Relaxed structures from a DFT study of Mo on Y's site in YOF (R-3m)

They can include metastable forms and reference structures, such as a clean host or a free molecule. Learned potentials proposed many of the starting structures, and made any amorphous part.

A periodic cell (F44MoO44Y43, charge -2, atomic moments summing to 2.8 μB), relaxed in r2SCAN:
132
Lattice="-1.8981 -1.0959 12.5995 -11.3886 2.1917 -6.2998 3.7962 -10.9587 -6.2998" pbc="T T T"
O -7.628 -8.748 -10.407
O -5.586 -7.543 -8.581
O -7.574 -4.353 -8.615
Mo -6.913 -9.161 -8.509
Y -3.801 -8.804 -8.076
Y -5.709 -5.46 -8.014
F -1.868 -9.873 -6.977
F -3.749 -6.569 -6.954
F -9.464 -3.294 -6.974
F -7.575 -6.387 -6.899
F -9.455 1.072 -5.66
F -3.769 -8.768 -5.606
F 0.008 -8.766 -5.605
F -9.534 -5.489 -5.583
F -5.625 -5.467 -5.578
F -1.869 -5.477 -5.594
F -7.556 -2.207 -5.62
F -7.582 -8.772 -5.45
Y -1.889 -9.879 -4.559
Y -7.578 -6.613 -4.592
Y -3.768 -6.582 -4.562
Y -9.476 -3.327 -4.571
Y -5.677 -3.294 -4.561
Y -5.7 -9.855 -4.545
Y 1.877 -9.856 -4.519
Y 0.026 -6.584 -4.548
Y -7.608 0.01 -4.535
O -9.449 -1.186 -4.054
O -5.651 -7.662 -3.985
O -1.877 -7.68 -3.998
O 1.927 -7.638 -4.03
O -7.571 -4.402 -4.017
O -3.764 -4.388 -3.99
O -5.671 -1.109 -4.009
O -5.678 -9.868 -2.274
O -1.891 -9.874 -2.286
O 1.722 -9.77 -2.345
O -7.579 -6.59 -2.286
O -3.771 -6.58 -2.278
O 0.021 -6.59 -2.275
O -9.473 -3.31 -2.298
O -5.675 -3.311 -2.294
O -1.873 -3.297 -2.28
O -11.45 -0.156 -2.288
O -7.502 -0.05 -2.272
O -3.771 -0.012 -2.288
Y -9.461 -1.075 -1.781
Y -9.478 -7.681 -1.721
Y -5.68 -7.672 -1.727
Y -1.868 -7.689 -1.728
Y 1.94 -7.725 -1.726
Y -7.582 -4.397 -1.746
Y -3.774 -4.396 -1.73
Y 0.026 -4.405 -1.722
Y -5.656 -1.123 -1.733
Y -1.871 -1.098 -1.727
F -7.569 -8.775 -0.68
F -3.776 -8.772 -0.684
F -9.476 -5.479 -0.695
F -5.682 -5.487 -0.692
F -1.883 -5.487 -0.683
F -7.579 -2.217 -0.696
F -3.778 -2.217 -0.693
F 0.023 -2.209 -0.687
F -0.043 -8.758 -0.628
F -9.455 1.074 -0.571
F -0.029 -10.936 0.724
F -9.471 -7.663 0.674
F -5.669 -7.666 0.677
F -1.904 -7.657 0.7
F -7.58 -4.389 0.667
F -3.795 -4.408 0.675
F 0.007 -4.408 0.681
F -9.473 -1.111 0.688
F -5.702 -1.117 0.667
F -1.894 -1.121 0.669
Y -7.55 -8.806 1.743
Y -3.76 -8.759 1.735
Y -9.469 -5.486 1.726
Y -5.695 -5.494 1.74
Y -1.894 -5.477 1.75
Y -11.37 -2.208 1.731
Y -7.585 -2.195 1.722
Y -3.788 -2.212 1.722
Y 0.053 -2.213 1.743
Y -0.003 -8.77 1.753
O -5.596 -9.851 2.246
O -1.894 -9.871 2.312
O 1.881 -9.855 2.314
O -7.58 -6.566 2.276
O -3.793 -6.572 2.303
O -0.009 -6.576 2.311
O -9.471 -3.282 2.286
O -5.702 -3.307 2.277
O -1.907 -3.307 2.274
O -11.373 -0.036 2.308
O -7.584 -0.008 2.298
O -3.822 -0.048 2.259
O -3.774 -8.771 4.015
O 0.004 -8.766 4.032
O -5.684 -5.475 4.014
O -1.905 -5.492 4.024
O -11.37 -2.206 4.018
O -7.581 -2.197 4.002
O -3.82 -2.226 3.975
Y -1.888 -9.871 4.579
Y -3.8 -6.589 4.575
Y 0.008 -6.565 4.574
Y -9.477 -3.291 4.569
Y -5.691 -3.292 4.559
Y -1.927 -3.285 4.582
Y -11.374 -0.01 4.568
Y -7.569 -0.012 4.574
Y -3.746 -0.013 4.571
F 0.01 -10.967 5.61
F -1.892 -7.677 5.629
F -7.578 -4.375 5.626
F -3.808 -4.395 5.636
F 0.019 -4.416 5.633
F -9.462 -1.106 5.616
F -5.682 -1.123 5.622
F -2.062 -1.204 5.696
F 0.01 -6.577 6.983
F -5.678 -3.302 6.995
F -1.879 -3.349 7.021
F -7.555 -0.013 6.975
Y -3.774 -4.388 8.049
Y -5.682 -1.105 8.037
Y -1.868 -1.087 8.006
O -1.881 -5.498 8.614
O -3.779 -2.202 8.595
O -1.877 -1.105 10.315

A periodic cell (F44MoO44Y43, atomic moments summing to 2.8 μB), relaxed in r2SCAN:
132
Lattice="-1.8981 -1.0959 12.5995 -11.3886 2.1917 -6.2998 3.7962 -10.9587 -6.2998" pbc="T T T"
O -7.593 -8.689 -10.267
O -5.663 -7.753 -8.564
O -7.593 -4.395 -8.593
Mo -7.593 -8.644 -8.19
Y -3.772 -8.798 -8.024
Y -5.688 -5.497 -8.037
F -7.59 -6.615 -7.109
F -1.887 -9.882 -6.985
F -3.798 -6.564 -6.997
F -9.492 -3.293 -6.99
F -7.594 -8.79 -5.829
F -0.006 -8.762 -5.617
F -3.741 -8.719 -5.593
F -9.47 -5.491 -5.64
F -5.717 -5.497 -5.639
F -1.895 -5.479 -5.622
F -7.61 -2.183 -5.609
F -9.513 1.12 -5.6
Y -5.698 -9.866 -4.605
Y -1.906 -9.865 -4.562
Y 1.865 -9.858 -4.569
Y -7.593 -6.589 -4.601
Y -3.795 -6.58 -4.571
Y -0.003 -6.573 -4.562
Y -9.49 -3.275 -4.56
Y -5.695 -3.294 -4.573
Y -7.586 -0.001 -4.574
O -5.715 -7.687 -4.039
O -1.886 -7.662 -3.998
O 1.894 -7.689 -4.002
O -7.597 -4.393 -4.026
O -3.801 -4.389 -4.018
O -9.527 -1.071 -3.986
O -5.684 -1.107 -4.027
O -5.696 -9.861 -2.298
O -1.911 -9.868 -2.291
O 1.869 -9.943 -2.262
O -7.592 -6.575 -2.317
O -3.804 -6.581 -2.302
O 0.008 -6.579 -2.286
O -9.481 -3.272 -2.294
O -5.692 -3.292 -2.297
O -1.897 -3.286 -2.297
O -7.559 -0.018 -2.335
O -3.785 -0.001 -2.298
O -11.387 0.218 -2.254
Y -5.699 -7.674 -1.753
Y -1.886 -1.092 -1.751
Y -9.484 -7.67 -1.75
Y -1.898 -7.674 -1.735
Y 1.894 -7.687 -1.736
Y -7.595 -4.383 -1.749
Y -3.795 -4.389 -1.745
Y -0.001 -4.385 -1.733
Y -5.683 -1.103 -1.747
Y -9.482 -1.044 -1.724
F -7.588 -8.762 -0.687
F -3.797 -8.763 -0.686
F 0 -8.759 -0.7
F -9.491 -5.479 -0.695
F -5.691 -5.477 -0.689
F -1.898 -5.479 -0.689
F -7.593 -2.173 -0.692
F -3.778 -2.192 -0.692
F 0.002 -2.182 -0.681
F -9.267 0.97 -0.594
F -0.053 -10.908 0.706
F -9.489 -7.674 0.676
F -5.693 -7.665 0.679
F -1.89 -7.665 0.688
F -7.601 -4.396 0.677
F -3.778 -4.376 0.69
F 0.003 -4.365 0.686
F -9.518 -1.173 0.713
F -5.688 -1.108 0.683
F -1.875 -1.072 0.695
Y -7.559 -8.763 1.732
Y -3.786 -8.763 1.736
Y 0.001 -8.766 1.729
Y -9.489 -5.492 1.736
Y -5.689 -5.479 1.73
Y -1.887 -5.465 1.742
Y -11.39 -2.197 1.739
Y -7.601 -2.2 1.729
Y -3.799 -2.194 1.724
Y 0.001 -2.152 1.748
O -5.677 -9.863 2.281
O -1.903 -9.853 2.298
O 1.919 -9.877 2.261
O -7.588 -6.597 2.304
O -3.789 -6.568 2.287
O 0.011 -6.565 2.281
O -9.492 -3.316 2.302
O -5.704 -3.299 2.273
O -1.857 -3.262 2.313
O -11.389 0.023 2.273
O -7.604 -0.003 2.268
O -3.807 -0.003 2.282
O -3.788 -8.758 4.016
O 0.012 -8.763 3.995
O -5.696 -5.483 4.004
O -1.893 -5.463 4.006
O -11.392 -2.183 3.998
O -7.602 -2.196 4.004
O -3.826 -2.212 3.961
Y -11.391 0.01 4.55
Y -1.893 -9.857 4.558
Y -3.785 -6.566 4.561
Y 0.007 -6.559 4.554
Y -9.496 -3.296 4.559
Y -5.703 -3.296 4.553
Y -1.901 -3.237 4.575
Y -7.604 -0.001 4.551
Y -3.817 -0.035 4.575
F 0.002 -4.318 5.538
F -0.002 -10.952 5.615
F -1.882 -7.666 5.61
F -7.604 -4.397 5.609
F -3.789 -4.363 5.607
F -9.506 -1.092 5.612
F -5.697 -1.118 5.613
F -2.123 -1.224 5.707
F 0.006 -6.551 6.97
F -1.871 -3.361 7.014
F -5.696 -3.301 6.979
F -7.588 -0.003 6.975
Y -3.792 -4.388 8.029
Y -5.691 -1.094 8.029
Y -1.893 -1.098 7.995
O -1.901 -5.5 8.604
O -3.786 -2.192 8.57
O -1.898 -1.09 10.303

A periodic cell (F44MoO44Y43, charge +2, atomic moments summing to 0.9 μB), relaxed in r2SCAN:
132
Lattice="-1.8981 -1.0959 12.5995 -11.3886 2.1917 -6.2998 3.7962 -10.9587 -6.2998" pbc="T T T"
O -7.592 -8.748 -10.28
O -7.593 -4.334 -8.633
O -5.969 -7.889 -8.452
Mo -7.594 -8.73 -8.274
Y -3.73 -8.846 -7.991
Y -5.721 -5.405 -7.998
F -3.915 -6.654 -7.123
F -1.89 -9.888 -6.994
F -7.589 -6.362 -6.97
F -9.469 -3.268 -7.002
F -7.583 -8.761 -6.105
F -1.949 -5.533 -5.671
F 0.016 -8.791 -5.635
F -3.719 -8.732 -5.6
F -5.632 -5.459 -5.613
F -9.541 -5.44 -5.612
F -7.625 -2.154 -5.588
F -9.512 1.113 -5.614
Y 1.883 -9.851 -4.683
Y -5.669 -9.875 -4.622
Y -7.577 -6.553 -4.623
Y -3.791 -6.585 -4.576
Y 0.001 -6.589 -4.565
Y -5.68 -3.288 -4.562
Y -7.588 -0.009 -4.565
Y -1.88 -9.866 -4.547
Y -9.485 -3.281 -4.543
O -5.727 -7.699 -4.081
O 1.901 -7.757 -3.958
O -1.864 -7.678 -3.997
O -7.587 -4.387 -4.028
O -3.78 -4.392 -4.004
O -9.552 -1.063 -3.953
O -5.679 -1.102 -4.018
O -5.69 -9.859 -2.319
O -1.903 -9.888 -2.284
O -7.571 -6.576 -2.319
O -3.795 -6.6 -2.329
O 0.023 -6.564 -2.282
O -9.456 -3.284 -2.275
O -5.683 -3.299 -2.294
O -1.885 -3.287 -2.309
O -7.54 -0.041 -2.328
O -3.773 -0.003 -2.304
O -11.376 0.326 -2.225
O 2.184 -10.065 -2.142
Y -9.462 -7.67 -1.797
Y -5.684 -7.676 -1.779
Y -0.006 -4.376 -1.761
Y -1.885 -1.104 -1.778
Y -1.885 -7.679 -1.741
Y 1.926 -7.581 -1.696
Y -7.574 -4.403 -1.74
Y -3.782 -4.396 -1.742
Y -9.421 -1.098 -1.697
Y -5.649 -1.121 -1.741
F 0.12 -8.835 -0.816
F -7.589 -8.773 -0.699
F -3.79 -8.76 -0.682
F -9.489 -5.503 -0.699
F -5.66 -5.486 -0.68
F -1.904 -5.488 -0.696
F -7.557 -2.186 -0.663
F -3.767 -2.201 -0.688
F 0.011 -2.183 -0.685
F -9.271 0.968 -0.633
F -0.04 -10.918 0.694
F -9.477 -7.694 0.664
F -5.715 -7.686 0.664
F -1.832 -7.696 0.656
F -7.596 -4.449 0.703
F -3.755 -4.366 0.724
F 0.007 -4.375 0.671
F -9.502 -1.159 0.692
F -5.622 -1.079 0.723
F -1.871 -1.085 0.683
Y -7.561 -8.761 1.624
Y -3.796 -8.776 1.733
Y 0.012 -8.769 1.716
Y -9.482 -5.483 1.728
Y -5.681 -5.491 1.735
Y -1.884 -5.485 1.742
Y -11.391 -2.194 1.708
Y -7.589 -2.198 1.731
Y -3.791 -2.2 1.734
Y 0.005 -2.218 1.662
O 1.958 -9.884 2.213
O -11.382 0.052 2.219
O -1.908 -9.857 2.28
O -3.789 -6.596 2.273
O 0.004 -6.559 2.305
O -9.488 -3.293 2.278
O -5.7 -3.307 2.268
O -1.828 -3.263 2.344
O -7.585 0.002 2.266
O -5.762 -9.823 2.354
O -7.588 -6.672 2.355
O -3.705 0.046 2.361
O -3.784 -8.792 4.015
O 0.031 -8.782 3.963
O -5.703 -5.478 4.012
O -1.917 -5.49 4.013
O -11.403 -2.163 3.956
O -7.595 -2.182 4.003
O -3.84 -2.222 3.969
Y -1.878 -9.864 4.536
Y -9.501 -3.246 4.543
Y -11.388 0.017 4.505
Y -3.799 -6.599 4.552
Y 0.012 -6.58 4.554
Y -5.717 -3.298 4.553
Y -1.952 -3.298 4.595
Y -3.847 -0.073 4.61
Y -7.613 0.008 4.555
F 0.003 -4.294 5.495
F 0.02 -10.958 5.611
F -1.867 -7.688 5.606
F -7.635 -4.386 5.601
F -3.791 -4.381 5.598
F -9.519 -1.082 5.602
F -5.698 -1.101 5.617
F -2.091 -1.225 5.654
F 0.02 -6.576 6.979
F -1.878 -3.357 6.988
F -5.705 -3.31 6.961
F -7.64 0.009 7.002
Y -3.799 -4.399 8.015
Y -5.696 -1.1 8.027
Y -1.909 -1.109 7.972
O -3.789 -2.201 8.547
O -1.91 -5.516 8.565
O -1.899 -1.095 10.275

A periodic cell (F44MoO44Y43, charge -5, atomic moments summing to 1.9 μB), relaxed in r2SCAN:
132
Lattice="-1.8981 -1.0959 12.5995 -11.3886 2.1917 -6.2998 3.7962 -10.9587 -6.2998" pbc="T T T"
O -7.617 -8.771 -11.942
Mo -7.694 -8.775 -8.651
O -7.586 -4.328 -8.613
O -5.682 -7.699 -8.445
Y -3.876 -8.79 -8.059
Y -5.765 -5.581 -8.07
F -1.915 -9.898 -6.996
F -3.768 -6.55 -6.952
F -9.452 -3.285 -6.99
F -7.599 -6.298 -6.821
F -0.086 -8.718 -5.656
F -9.254 0.966 -5.73
F -3.74 -8.707 -5.558
F -9.59 -5.461 -5.568
F -5.625 -5.468 -5.554
F -1.887 -5.475 -5.588
F -7.581 -2.19 -5.617
F -7.597 -8.767 -5.486
Y 2.088 -9.997 -4.593
Y -5.713 -9.86 -4.583
Y -1.873 -9.863 -4.567
Y -7.618 -6.598 -4.578
Y -3.786 -6.579 -4.556
Y -5.701 -3.307 -4.586
Y -9.527 -3.247 -4.576
Y -7.601 0.008 -4.558
Y 0.023 -6.607 -4.539
O -5.686 -7.663 -3.992
O -1.884 -7.662 -3.972
O 1.872 -7.662 -4.022
O -7.618 -4.384 -4.043
O -3.779 -4.373 -3.998
O -9.491 -1.1 -4.042
O -5.657 -1.121 -4.038
O -5.677 -9.87 -2.289
O -1.899 -9.871 -2.299
O -7.608 -6.567 -2.291
O -3.794 -6.579 -2.28
O 0.007 -6.591 -2.264
O -9.501 -3.253 -2.323
O -5.731 -3.316 -2.343
O -1.899 -3.289 -2.287
O -7.533 -0.04 -2.335
O -3.795 -0.01 -2.297
O 1.871 -9.845 -2.16
O -11.357 -0.011 -2.165
Y 1.965 -7.735 -1.764
Y -7.635 -4.377 -1.772
Y -5.687 -1.115 -1.765
Y -9.505 -1.017 -1.784
Y -9.51 -7.703 -1.692
Y -5.7 -7.673 -1.73
Y -1.876 -7.693 -1.723
Y -3.804 -4.382 -1.748
Y 0.013 -4.405 -1.72
Y -1.848 -1.071 -1.7
F -7.528 -8.729 -0.767
F -9.521 -5.371 -0.776
F -3.913 -2.276 -0.768
F 0.004 -2.272 -0.769
F -3.777 -8.79 -0.698
F -0.047 -8.764 -0.667
F -1.919 -5.486 -0.705
F -5.709 -5.449 -0.717
F -7.579 -2.206 -0.693
F -9.232 0.949 -0.54
F -2.17 -1.235 0.544
F -5.616 -7.63 0.631
F -9.478 -7.393 0.567
F -0.014 -4.464 0.643
F -0.063 -10.901 0.742
F -1.924 -7.658 0.696
F -7.622 -4.402 0.651
F -3.801 -4.412 0.666
F -9.511 -1.168 0.716
F -5.704 -1.114 0.672
Y -7.847 -8.903 1.746
Y -5.723 -5.525 1.735
Y -11.381 -2.196 1.744
Y -7.595 -2.206 1.708
Y -3.796 -2.195 1.747
Y -0.022 -1.938 1.717
Y -3.847 -8.762 1.757
Y -0.024 -8.755 1.75
Y -9.492 -5.506 1.765
Y -1.906 -5.447 1.753
O -5.684 -9.854 2.286
O -1.938 -9.859 2.31
O 1.865 -9.845 2.308
O -7.573 -6.582 2.284
O -3.803 -6.571 2.314
O -0.032 -6.558 2.317
O -9.479 -3.278 2.293
O -5.731 -3.334 2.252
O -1.904 -3.312 2.264
O -11.38 -0.02 2.307
O -7.59 -0.015 2.273
O -3.838 0.005 2.262
O -3.813 -8.747 4.032
O -0.029 -8.748 4.014
O -5.7 -5.496 4.014
O -1.917 -5.455 4.016
O -11.374 -2.196 4.016
O -7.558 -2.205 3.972
O -3.879 -2.248 3.971
Y -5.707 -3.325 4.547
Y -1.866 -3.177 4.511
Y -7.573 -0.012 4.542
Y -3.711 -0.04 4.508
Y -1.929 -9.854 4.574
Y -3.808 -6.558 4.577
Y -0.013 -6.537 4.563
Y -9.474 -3.284 4.553
Y -11.419 0.025 4.608
F -0.081 -10.91 5.531
F -9.377 -1.148 5.545
F -1.898 -7.631 5.617
F -7.606 -4.388 5.625
F -3.802 -4.38 5.643
F -0.005 -4.415 5.626
F -5.697 -1.116 5.628
F -2.173 -1.252 5.772
F -0.001 -6.569 7
F -1.871 -3.362 7.048
F -5.69 -3.312 6.975
F -7.581 0.004 6.979
Y -3.775 -4.379 8.048
Y -5.684 -1.092 8.032
Y -1.874 -1.08 8.003
O -1.893 -5.502 8.619
O -3.796 -2.195 8.578
O -1.894 -1.093 10.247

A periodic cell (F44MoO44Y43, charge -4, atomic moments summing to 1 μB), relaxed in r2SCAN:
132
Lattice="-1.8981 -1.0959 12.5995 -11.3886 2.1917 -6.2998 3.7962 -10.9587 -6.2998" pbc="T T T"
O -7.508 -8.894 -10.82
Mo -8.2 -8.929 -8.765
O -5.452 -7.608 -8.596
O -7.57 -4.319 -8.601
Y -3.808 -8.798 -8.021
Y -5.754 -5.564 -8.044
F -1.892 -9.903 -6.981
F -9.467 -3.279 -6.973
F -3.727 -6.544 -6.9
F -7.583 -6.372 -6.846
F -9.34 0.979 -5.718
F -3.761 -8.722 -5.572
F -0.063 -8.73 -5.631
F -9.554 -5.474 -5.572
F -5.633 -5.474 -5.559
F -1.87 -5.465 -5.57
F -7.564 -2.216 -5.626
F -7.575 -8.759 -5.431
Y -5.711 -9.857 -4.607
Y -1.918 -9.855 -4.563
Y -7.599 -6.61 -4.587
Y -9.494 -3.301 -4.566
Y -5.689 -3.314 -4.572
Y -7.586 -0.017 -4.587
Y 1.954 -9.92 -4.492
Y -3.783 -6.576 -4.539
Y 0.008 -6.587 -4.541
O -5.67 -7.662 -3.976
O -1.893 -7.659 -3.968
O 1.866 -7.59 -4.026
O -7.596 -4.398 -4.018
O -3.773 -4.377 -3.987
O -9.444 -1.14 -4.043
O -5.658 -1.128 -4.03
O -5.693 -9.868 -2.293
O -1.94 -9.86 -2.281
O -7.603 -6.593 -2.283
O -3.795 -6.577 -2.254
O -0.005 -6.566 -2.263
O -9.497 -3.3 -2.303
O -5.71 -3.32 -2.308
O -1.889 -3.297 -2.282
O -11.286 -0.066 -2.325
O -7.542 -0.044 -2.338
O -3.792 -0.012 -2.293
O 1.658 -9.754 -2.145
Y 1.971 -7.696 -1.752
Y -9.472 -1.064 -1.754
Y -9.506 -7.679 -1.712
Y -5.7 -7.685 -1.719
Y -1.88 -7.688 -1.71
Y -7.614 -4.399 -1.748
Y -3.795 -4.391 -1.722
Y 0.017 -4.4 -1.73
Y -5.69 -1.121 -1.748
Y -1.885 -1.098 -1.733
F -7.589 -8.78 -0.694
F -3.816 -8.781 -0.668
F -5.715 -5.49 -0.695
F -1.903 -5.485 -0.675
F -9.504 -5.445 -0.716
F -7.589 -2.216 -0.708
F -3.85 -2.24 -0.734
F 0.008 -2.212 -0.715
F -0.115 -8.727 -0.597
F -9.275 0.971 -0.588
F -9.479 -7.581 0.62
F -2.012 -1.188 0.559
F -5.73 -1.134 0.647
F -0.029 -10.967 0.706
F -5.696 -7.674 0.693
F -1.963 -7.668 0.725
F -7.599 -4.378 0.652
F -3.821 -4.42 0.661
F 0.001 -4.436 0.663
F -9.497 -1.16 0.702
Y -0.018 -8.77 1.74
Y -5.703 -5.482 1.747
Y -11.376 -2.199 1.727
Y -7.584 -2.209 1.717
Y -0.041 -2.243 1.719
Y -7.654 -8.752 1.833
Y -3.827 -8.788 1.765
Y -9.499 -5.524 1.752
Y -1.929 -5.512 1.76
Y -3.743 -2.155 1.771
O -1.936 -3.39 2.243
O -3.94 -0.009 2.248
O -5.66 -9.914 2.274
O -1.91 -9.879 2.308
O 1.86 -9.856 2.312
O -3.824 -6.592 2.319
O -0.021 -6.58 2.305
O -7.573 -6.518 2.27
O -9.488 -3.29 2.28
O -5.7 -3.307 2.275
O -11.378 -0.032 2.298
O -7.608 -0.019 2.276
O -3.782 -8.772 4.034
O -0.021 -8.76 4.03
O -5.699 -5.5 4.022
O -1.911 -5.477 4.023
O -3.875 -2.267 4.032
O -11.377 -2.202 4.016
O -7.574 -2.209 3.98
Y -9.474 -3.294 4.548
Y -1.86 -3.145 4.503
Y -3.794 -0.069 4.522
Y -7.59 -0.012 4.544
Y -1.899 -9.867 4.593
Y -3.806 -6.568 4.59
Y -0.022 -6.548 4.57
Y -5.71 -3.335 4.56
Y -11.377 -0.005 4.581
F 0.001 -10.972 5.579
F -1.902 -7.655 5.628
F -7.588 -4.391 5.636
F -3.802 -4.405 5.646
F 0.002 -4.376 5.611
F -9.404 -1.14 5.563
F -5.726 -1.128 5.629
F -1.898 -1.079 5.71
F -0.007 -6.549 6.967
F -5.681 -3.311 6.991
F -1.891 -3.295 6.992
F -7.568 -0.012 6.976
Y -3.774 -4.383 8.033
Y -5.683 -1.103 8.031
Y -1.864 -1.083 8.017
O -1.884 -5.472 8.605
O -3.788 -2.198 8.586
O -1.882 -1.103 10.305

A periodic cell (F22MoO22Y21, charge -3, atomic moments summing to 1.8 μB), relaxed in r2SCAN:
66
Lattice="7.5924 -6.5752 0 -7.5924 -2.1917 6.2998 -1.8981 -7.6711 -6.2998" pbc="T T T"
F 0.101 -8.796 -5.678
Y 1.94 -9.86 -4.579
Y 3.826 -13.21 -4.471
Y -1.93 -9.869 -4.541
O -1.767 -7.684 -4.225
O 0.056 -10.932 -4.014
O 3.839 -10.913 -4.003
O 1.955 -7.672 -4.037
O 0.189 -6.459 -2.356
O -0.002 -13.128 -2.276
O -1.816 -10 -2.289
O -5.782 -9.899 -2.262
O 1.943 -9.836 -2.322
O 5.717 -9.803 -2.306
Mo -2.631 -8.018 -2.343
O -3.968 -6.386 -2.171
Y -3.795 -10.877 -1.8
Y -5.683 -7.693 -1.764
Y 0.046 -10.917 -1.73
Y 3.829 -10.893 -1.709
Y 1.865 -7.654 -1.725
Y 5.698 -7.64 -1.731
Y -0.019 -4.406 -1.73
F -5.638 -12.062 -0.713
F -1.903 -12.059 -0.678
F -7.606 -8.745 -0.683
F 3.798 -8.741 -0.662
F -0.013 -2.162 -0.664
F 1.815 -11.974 -0.599
F -3.82 -8.756 -0.585
F 0.171 -8.833 -0.618
F 1.943 -5.437 -0.647
F -1.883 -5.268 -0.604
F 5.658 -7.68 0.627
F -1.875 -14.199 0.681
F -3.766 -10.947 0.665
F -0.058 -10.937 0.731
F -5.689 -7.633 0.682
F 1.918 -7.628 0.695
F -3.86 -4.365 0.704
F 0.058 -4.366 0.698
F 3.814 -4.35 0.682
F -1.894 -7.657 0.826
Y -1.896 -12.038 1.726
Y -3.771 -8.736 1.743
Y -0.009 -8.732 1.689
Y -1.908 -5.512 1.697
Y -5.708 -5.433 1.744
Y 1.901 -5.434 1.747
Y -7.538 -8.736 1.754
Y 3.85 -8.712 1.786
O -1.928 -3.379 2.231
O -1.91 -9.842 2.306
O 1.877 -9.834 2.289
O -7.591 -6.525 2.281
O -3.833 -6.548 2.315
O 0.022 -6.549 2.299
O 3.698 -6.542 2.268
O -3.788 -8.737 4.025
O -0.012 -8.74 4.002
O -5.699 -5.459 4.034
O -1.886 -5.484 3.991
Y -3.782 -6.542 4.586
Y 0.003 -6.538 4.58
Y -5.73 -3.28 4.579
F -1.887 -7.653 5.61

A periodic cell (F44MoO44Y43, charge -3, atomic moments summing to 1.9 μB), relaxed in r2SCAN:
132
Lattice="-1.8981 -1.0959 12.5995 -11.3886 2.1917 -6.2998 3.7962 -10.9587 -6.2998" pbc="T T T"
O -7.486 -8.787 -10.508
O -5.498 -7.576 -8.654
O -7.57 -4.35 -8.611
Y -3.836 -8.776 -8.033
Y -5.713 -5.535 -8.032
F -1.895 -9.882 -6.978
F -9.464 -3.271 -6.967
F -3.745 -6.551 -6.924
F -7.576 -6.377 -6.892
F -9.414 1.052 -5.664
F -3.765 -8.718 -5.584
F -0.027 -8.749 -5.611
F -9.536 -5.471 -5.574
F -5.63 -5.468 -5.573
F -1.868 -5.474 -5.58
F -7.56 -2.209 -5.625
F -7.586 -8.762 -5.443
Y -5.719 -9.849 -4.611
Y -1.924 -9.849 -4.568
Y -7.59 -6.61 -4.601
Y -9.488 -3.291 -4.556
Y -5.681 -3.305 -4.566
Y -7.579 -0.02 -4.581
Y 1.903 -9.945 -4.481
Y -3.775 -6.566 -4.545
Y 0.028 -6.597 -4.539
O -5.662 -7.656 -3.989
O -1.885 -7.656 -3.976
O 1.914 -7.637 -4.001
O -7.583 -4.396 -4.019
O -3.768 -4.373 -3.986
O -9.442 -1.125 -4.041
O -5.659 -1.119 -4.022
O -5.693 -9.864 -2.296
O -1.931 -9.859 -2.286
O -7.598 -6.587 -2.292
O -3.789 -6.572 -2.265
O -0.001 -6.56 -2.263
O -9.484 -3.306 -2.295
O -5.694 -3.304 -2.298
O -1.885 -3.29 -2.281
O -11.287 -0.159 -2.294
O -7.541 -0.024 -2.329
O -3.788 -0.008 -2.29
O 1.733 -9.703 -2.194
Y -9.5 -7.672 -1.708
Y -5.696 -7.678 -1.736
Y -1.883 -7.686 -1.717
Y 1.931 -7.646 -1.709
Y -7.597 -4.397 -1.749
Y -3.79 -4.383 -1.716
Y 0.012 -4.384 -1.721
Y -9.452 -1.084 -1.736
Y -5.683 -1.106 -1.737
Y -1.889 -1.095 -1.729
F -7.578 -8.769 -0.695
F -3.808 -8.774 -0.677
F -9.494 -5.466 -0.702
F -5.711 -5.488 -0.698
F -1.9 -5.484 -0.675
F -7.578 -2.207 -0.698
F -3.811 -2.215 -0.701
F 0.012 -2.203 -0.695
F -0.082 -8.732 -0.616
F -9.297 0.994 -0.608
F -1.938 -1.142 0.607
F -0.019 -10.958 0.705
F -5.681 -7.665 0.682
F -1.941 -7.678 0.713
F -9.477 -7.631 0.663
F -7.596 -4.373 0.657
F -3.827 -4.414 0.666
F 0.01 -4.424 0.675
F -9.496 -1.144 0.703
F -5.72 -1.118 0.659
Y -0.009 -8.774 1.745
Y -9.495 -5.49 1.73
Y -5.702 -5.475 1.744
Y -1.916 -5.519 1.746
Y -11.381 -2.199 1.726
Y -7.581 -2.196 1.722
Y -7.554 -8.759 1.768
Y -3.803 -8.783 1.758
Y -3.739 -2.161 1.785
Y -0.039 -2.22 1.753
O -1.933 -3.404 2.229
O -3.925 0.006 2.249
O -5.65 -9.905 2.262
O -1.904 -9.873 2.311
O 1.87 -9.852 2.318
O -3.82 -6.592 2.307
O -0.008 -6.586 2.305
O -7.598 -6.535 2.264
O -9.486 -3.286 2.284
O -5.705 -3.301 2.283
O -11.381 -0.03 2.308
O -7.61 -0.005 2.277
O -3.788 -8.773 4.028
O -0.016 -8.766 4.031
O -5.697 -5.494 4.017
O -1.912 -5.499 4.014
O -3.89 -2.259 4.038
O -11.376 -2.202 4.017
O -7.589 -2.196 3.994
Mo -0.767 -0.388 3.951
Y -1.893 -3.215 4.505
Y -7.59 -0.002 4.55
Y -3.786 -0.049 4.526
Y -1.901 -9.87 4.594
Y -3.802 -6.577 4.579
Y -0.015 -6.556 4.57
Y -9.475 -3.296 4.553
Y -5.718 -3.322 4.566
Y -11.375 -0.006 4.579
F -0.002 -10.971 5.607
F -1.9 -7.67 5.632
F -7.592 -4.388 5.633
F -3.799 -4.407 5.637
F 0.001 -4.422 5.638
F -9.45 -1.115 5.588
F -5.714 -1.112 5.625
F -1.93 -1.105 5.723
F -0.003 -6.581 6.986
F -5.677 -3.303 6.991
F -1.89 -3.3 6.998
F -7.566 -0.011 6.973
Y -3.769 -4.383 8.034
Y -5.679 -1.1 8.03
Y -1.864 -1.08 8.039
O -1.883 -5.483 8.608
O -3.784 -2.194 8.594
O -1.884 -1.098 10.321
